Relaxed structures: SrSnMoO6

Films of SrSnMoO6 with (11-20) faces were cut to different thicknesses. Each has the bulk's composition, and bare surfaces. The in-plane lattice was held at the bulk's, and all atoms relaxed.

The (11-20) surface of SrSnMoO6 (P312), 5.3 Å film, relaxed in PBEsol (Quantum ESPRESSO):
18
Lattice="5.246 0 0 0 9.233 0 0 0 17.8635" pbc="T T F"
O 2.006 8.171 5.825
O 2.008 2.945 7.238
Mo 2.363 7.746 7.416
O 3.646 6.306 7.572
O 1.18 6.203 7.682
Sn 2.474 4.665 7.901
O 3.61 9.006 7.983
Sr 0.134 1.76 8.183
O 1.177 8.595 8.69
O 4.069 3.979 9.174
Sr 5.112 6.376 9.681
O 1.636 4.39 9.881
Sn 2.772 0.049 9.963
O 4.066 1.587 10.182
O 1.6 1.689 10.291
Mo 2.883 3.13 10.447
O 3.238 7.562 10.626
O 3.24 3.554 12.039

The (11-20) surface of SrSnMoO6 (P312), 8.0 Å film, relaxed in PBEsol (Quantum ESPRESSO):
27
Lattice="5.246 0 0 0 9.233 0 0 0 20.532" pbc="T T F"
O 1.165 8.695 6.519
O 0.988 3.15 6.664
O 2.996 6.257 6.967
Sn 1.855 4.595 7.516
Mo 1.992 7.677 7.616
O 0.682 6.27 7.864
Sr 5.057 1.638 8.024
O 3.307 8.87 8.28
O 3.367 3.455 8.504
O 1.304 8.008 9.427
O 1.295 4.268 9.54
O 1.393 1.657 10.033
Sn 2.623 0.037 10.266
Mo 2.623 3.198 10.266
Sr 0 6.183 10.266
O 3.853 1.657 10.499
O 3.951 4.268 10.992
O 3.942 8.008 11.105
O 1.879 3.455 12.028
O 1.939 8.87 12.252
Sr 0.189 1.638 12.508
O 4.564 6.27 12.668
Mo 3.254 7.677 12.916
Sn 3.391 4.595 13.016
O 2.25 6.257 13.565
O 4.258 3.15 13.867
O 4.081 8.695 14.013

The (11-20) surface of SrSnMoO6 (P312), 10.7 Å film, relaxed in PBEsol (Quantum ESPRESSO):
36
Lattice="5.246 0 0 0 9.233 0 0 0 23.2004" pbc="T T F"
O 1.115 3.099 6.624
O 1.11 8.911 6.666
O 0.606 6.265 7.377
Sn 1.909 4.558 7.516
O 3.031 6.233 7.59
Mo 1.685 7.709 7.76
Sr 4.95 1.661 7.916
O 3.261 8.65 8.43
O 3.48 3.61 8.607
O 0.95 7.985 9.414
O 1.184 4.259 9.463
O 1.379 1.64 9.65
Sr 4.564 6.082 9.574
Mo 2.516 3.128 10.214
Sn 2.492 0.023 10.26
O 3.73 1.678 10.39
O 3.571 4.507 11.087
O 3.48 7.715 11.211
O 1.766 3.098 11.989
O 1.675 9.123 12.113
O 1.516 6.295 12.81
Sn 2.754 4.639 12.941
Mo 2.73 7.745 12.987
Sr 0.682 1.466 13.626
O 3.867 6.257 13.551
O 4.062 8.876 13.738
O 4.296 3.369 13.787
O 1.766 8.227 14.593
O 1.984 4.033 14.77
Sr 0.296 6.278 15.284
Mo 3.561 3.093 15.441
O 2.215 1.616 15.61
Sn 3.337 9.175 15.684
O 4.64 1.648 15.824
O 4.136 4.295 16.535
O 4.131 7.715 16.577
